Relaxed structures: Ca2GeSiN4

In Ca2GeSiN4, one Si atom in 4 was replaced by B, Ga or Bi. All runs used one cell of 32 atoms, in which the atoms and the lattice relaxed.

B substituting for Si in Ca2GeSiN4 (I-4), 1 in 4, spin-polarized, relaxed in r2SCAN (VASP):
{"group": "I-4", "cell": {"a": 7.511, "c": 13.996}, "sites": [["B", "2b", 0, 0, 0.5], ["Ca", "4e", 0, 0, 0.2323], ["Ca", "4f", 0, 0.5, 0.5109], ["Ca", "8g", 0.2338, 0.7578, 0.3817], ["Ge", "8g", 0.2429, 0.2482, 0.3782], ["N", "8g", 0.0368, 0.8, 0.0618], ["N", "8g", 0.0403, 0.3091, 0.8179], ["N", "8g", 0.042, 0.296, 0.3066], ["N", "8g", 0.0434, 0.8119, 0.552], ["Si", "2a", 0, 0, 0], ["Si", "2c", 0, 0.5, 0.25], ["Si", "2d", 0, 0.5, 0.75]]}

B substituting for Si in Ca2GeSiN4 (I-4), 1 in 4, spin-polarized, relaxed in PBEsol (VASP):
{"group": "I-4", "cell": {"a": 7.488, "c": 13.923}, "sites": [["B", "2b", 0, 0, 0.5], ["Ca", "4e", 0, 0, 0.2318], ["Ca", "4f", 0, 0.5, 0.5134], ["Ca", "8g", 0.2325, 0.7567, 0.3816], ["Ge", "8g", 0.2428, 0.2475, 0.3784], ["N", "8g", 0.0357, 0.7974, 0.0614], ["N", "8g", 0.0378, 0.3074, 0.8187], ["N", "8g", 0.0415, 0.8118, 0.5517], ["N", "8g", 0.0417, 0.2931, 0.3054], ["Si", "2a", 0, 0, 0], ["Si", "2c", 0, 0.5, 0.25], ["Si", "2d", 0, 0.5, 0.75]]}

Ga substituting for Si in Ca2GeSiN4 (I-4), 1 in 4, spin-polarized, relaxed in r2SCAN (VASP):
{"group": "I-4", "cell": {"a": 7.617, "c": 14.082}, "sites": [["Ca", "4e", 0, 0, 0.2447], ["Ca", "4f", 0, 0.5, 0.02], ["Ca", "8g", 0.2384, 0.2543, 0.6234], ["Ga", "2b", 0, 0, 0.5], ["Ge", "8g", 0.2452, 0.2461, 0.8741], ["N", "8g", 0.0346, 0.8075, 0.0652], ["N", "8g", 0.0396, 0.3034, 0.3135], ["N", "8g", 0.0426, 0.2976, 0.8046], ["N", "8g", 0.0487, 0.7761, 0.558], ["Si", "2a", 0, 0, 0], ["Si", "2c", 0, 0.5, 0.25], ["Si", "2d", 0, 0.5, 0.75]]}

Ga substituting for Si in Ca2GeSiN4 (I-4), 1 in 4, spin-polarized, relaxed in PBEsol (VASP):
{"group": "I-4", "cell": {"a": 7.601, "c": 13.966}, "sites": [["Ca", "4e", 0, 0, 0.2463], ["Ca", "4f", 0, 0.5, 0.0188], ["Ca", "8g", 0.2393, 0.2543, 0.6237], ["Ga", "2b", 0, 0, 0.5], ["Ge", "8g", 0.2455, 0.2465, 0.8741], ["N", "8g", 0.0336, 0.8051, 0.0648], ["N", "8g", 0.038, 0.3014, 0.3135], ["N", "8g", 0.0412, 0.2952, 0.8043], ["N", "8g", 0.0462, 0.7754, 0.5585], ["Si", "2a", 0, 0, 0], ["Si", "2c", 0, 0.5, 0.25], ["Si", "2d", 0, 0.5, 0.75]]}

Bi substituting for Si in Ca2GeSiN4 (I-4), 1 in 4, spin-polarized, relaxed in r2SCAN (VASP):
{"group": "I-4", "cell": {"a": 7.564, "c": 15.031}, "sites": [["Bi", "2b", 0, 0, 0.5], ["Ca", "4e", 0, 0, 0.2756], ["Ca", "4f", 0, 0.5, 0.0204], ["Ca", "8g", 0.2273, 0.757, 0.8608], ["Ge", "8g", 0.2344, 0.2407, 0.8684], ["N", "8g", 0.0363, 0.7543, 0.5781], ["N", "8g", 0.0414, 0.808, 0.0624], ["N", "8g", 0.0429, 0.3084, 0.3141], ["N", "8g", 0.0469, 0.2847, 0.7922], ["Si", "2a", 0, 0, 0], ["Si", "2c", 0, 0.5, 0.25], ["Si", "2d", 0, 0.5, 0.75]]}

Bi substituting for Si in Ca2GeSiN4 (I-4), 1 in 4, spin-polarized, relaxed in PBEsol (VASP):
{"group": "I-4", "cell": {"a": 7.548, "c": 14.913}, "sites": [["Bi", "2b", 0, 0, 0.5], ["Ca", "4e", 0, 0, 0.2749], ["Ca", "4f", 0, 0.5, 0.02], ["Ca", "8g", 0.2276, 0.7561, 0.8611], ["Ge", "8g", 0.235, 0.2407, 0.8685], ["N", "8g", 0.0352, 0.7529, 0.578], ["N", "8g", 0.0396, 0.8058, 0.0624], ["N", "8g", 0.0408, 0.3064, 0.3143], ["N", "8g", 0.046, 0.2829, 0.7918], ["Si", "2a", 0, 0, 0], ["Si", "2c", 0, 0.5, 0.25], ["Si", "2d", 0, 0.5, 0.75]]}
